Crystal record: Sr2Ca2Fe4Ge3 (Cmcm)

The starting structure is that of Ca4Ni4Ge3 (Cmcm), with Ni replaced by Fe, and the Ca on one of its sites replaced by Sr.

Method
VASP relaxed the atoms and the lattice in PBE, with PBE PAW potentials (Ca_pv, Fe_pv, Ge_d, Sr_sv), a 520 eV cutoff, Gaussian smearing of 0.1 eV and 7×7×1 k-points along the computed cell's own vectors. The spins are collinear and spin–orbit coupling is left out, so no moment has an orbital part. An atom's moment is the part within a sphere round it, so the atoms' moments needn't add up to the cell's. In a test, such moments on V to Ni lay typically 0.2 to 0.4 μB from measured ordered moments. In a test, a search of spin orders like the one below ended with antiparallel spins for three in four known antiferromagnets, and with parallel ones for seven in eight ferromagnets.

Computing times, on virtual CPUs of a shared Intel Xeon server
Method | k-points | Work | Runs | Total CPU time
PBE (VASP) | 7×7×1 | 1 cell of 22 atoms, relaxed | 9 | 19 h
A total includes any relaxation, mostly from another method's geometry, and further runs for band edges, spin states, other properties or references, whose cells and meshes can differ.

The PBE formation energy is against the pure elements, each relaxed by the same method, and has no fitted corrections. In a test on known compounds, such values lay typically 0.05 eV per atom from measured enthalpies, and over 0.18 in one case of ten. It doesn't show whether the crystal is stable against other compounds.

Structure
The crystal is orthorhombic, Cmcm (No. 63), with a = 4.314 Å, b = 10.945 Å, c = 20.180 Å. These and the sites are of the conventional cell, and the computed one has 22 atoms.

Element | Site | Position | Spin moment in PBE (μB)
Ca | 4c | 0, 0.2190, 1/4 | −0.04
Ca | 4a | 0, 0, 0 | −0.14
Fe | 8f | 0, 0.7310, 0.0300 | 1.75
Fe | 8f | 0, 0.2012, 0.6420 | 2.13
Ge | 4c | 0, 0.0917, 3/4 | −0.03
Ge | 8f | 0, 0.2359, 0.0910 | −0.03
Sr | 8f | 0, 0.5119, 0.1451 | −0.03

Results
Net spin moment of the 22-atom cell: PBE gives 14.37 μB
Formation energy: PBE gives −0.170 eV/atom
Volume: PBE gives 21.65 Å³ per atom

In PBE the state given has parallel spins, and no gap or one of under 0.1 eV. Its spins started with sizes of 3 μB on Fe. The crystal was first relaxed from a start with parallel spins, and two other patterns of signs were then tried at that geometry. The first state is the one given. The nearest other had antiparallel spins that cancel, and lay 5 meV per atom of Fe above it. So small a difference leaves the true order open. The relaxation kept the symmetry of the atoms and their starting spins. Any distortions of under 0.02 Å were then averaged out.